Computed properties of LaVO2S (P4/mmm)

This crystal was modelled from LaTiO2S (P4/mmm; itself made from LaTiO3 by substitution) by replacing Ti by V.

Method
GPAW relaxed the cell in PBE, with GPAW's PBE PAW data sets, plane waves to 800 eV, Gaussian smearing of 0.1 eV. A copy was also relaxed with the machine-learned potential SevenNet-l3i5.

Computing times, on virtual CPUs of a shared server
Method | k-points | One run
PBE (GPAW) | 9×9×8 | 2.1 min on 6 CPUs
SevenNet-l3i5 | n/a | under 1 s on 1 CPU
One run is the wall time to compute the 5-atom cell from scratch, at fixed geometry with those k-points, plus any analysis of its bands, orbitals and charges, which differs between methods.

A machine-learned potential finds that this structure, once disturbed, distorts and gains at least 264 meV per atom. The density of states is a broadened average over interpolated bands, and can be 20% or more from the value at the Fermi level itself. The formation energy's elemental references include the S8 molecule. The spins were started parallel, and another order may lie lower.

Structure
The crystal is tetragonal (P4/mmm). Its primitive cell in POSCAR format:
LaVO2S
1.0
3.9874 0 0
0 3.9874 0
0 0 4.7043
O S V La
2 1 1 1
Direct
0 0.5 0.5
0.5 0 0.5
0.5 0.5 0
0.5 0.5 0.5
0 0 0

Properties
Property | PBE | SevenNet-l3i5
Formation energy (eV/atom) | −2.155 | n/a
Spin moment per atom (μB) | 0.33 | n/a
Volume per atom (Å³) | 14.96 | 14.96
Bulk modulus (GPa) | n/a | 154
Density of states at E_F (states/eV per atom) | 0.56 | n/a

It has no band gap in PBE, and the states at the Fermi level are mainly V d.

Stability
At 0 K, SevenNet-l3i5 finds it unstable, with imaginary vibration at the zone centre (down to 163i cm⁻¹).